Computed properties of MnFe2Pd4Pt5 (Pmm2)

MnFe2Pd4Pt5 was built from MnFe2Pd4Ni5 (Pmm2; itself made from Ni3Fe by substitution) by replacing Ni by Pt.

Method
We optimised the atoms and lattice with plane-wave PBEsol in VASP, keeping the symmetry. We then ran r2SCAN (VASP) on the result. For comparison we relaxed it with the machine-learned potential SevenNet-l3i5.

Computing times, on virtual CPUs of a shared server
Method | k-points | One run
PBEsol (VASP) | 8×8×3 | 4.7 min on 16 CPUs
r2SCAN (VASP) | 8×8×3 | 15 min on 16 CPUs
SevenNet-l3i5 | n/a | 1.3 s on 1 CPU
One run is the wall time to compute the 12-atom cell from scratch, at fixed geometry with those k-points, plus any analysis of its bands, orbitals and charges, which differs between methods.

The formation energy's elemental references include antiferromagnetic fcc Mn. The spins were started parallel, and another order may lie lower.

Structure
The crystal is orthorhombic (Pmm2). Its primitive cell in JSON:
{"lattice_angstrom": [[3.8423, 0.0, 0.0], [0.0, 3.8513, 0.0], [0.0, 0.0, 11.5557]], "species": ["Mn", "Fe", "Fe", "Pt", "Pt", "Pt", "Pt", "Pt", "Pd", "Pd", "Pd", "Pd"], "fractional": [[0.0, 0.0, 0.0001], [0.0, 0.0, 0.3333], [0.0, 0.0, 0.6662], [0.0, 0.5, 0.1692], [0.5, 0.5, 0.9994], [0.5, 0.0, 0.1702], [0.0, 0.5, 0.8305], [0.5, 0.5, 0.6647], [0.0, 0.5, 0.5002], [0.5, 0.5, 0.3357], [0.5, 0.0, 0.4998], [0.5, 0.0, 0.8306]]}

Properties
Method | Formation energy (eV/atom) | Spin moment per atom (μB) | Volume per atom (Å³) | Bulk modulus (GPa)
PBEsol | −0.186 | 1.09 | 14.25 | n/a
SevenNet-l3i5 | −0.179 | n/a | 15.01 | 193
r2SCAN | n/a | 1.17 | n/a | n/a

It has no band gap in PBEsol, and the states at the Fermi level are mainly Pt d, Pd d and Fe d.

Stability
At 0 K, SevenNet-l3i5 finds no imaginary vibration in a supercell of 48 atoms.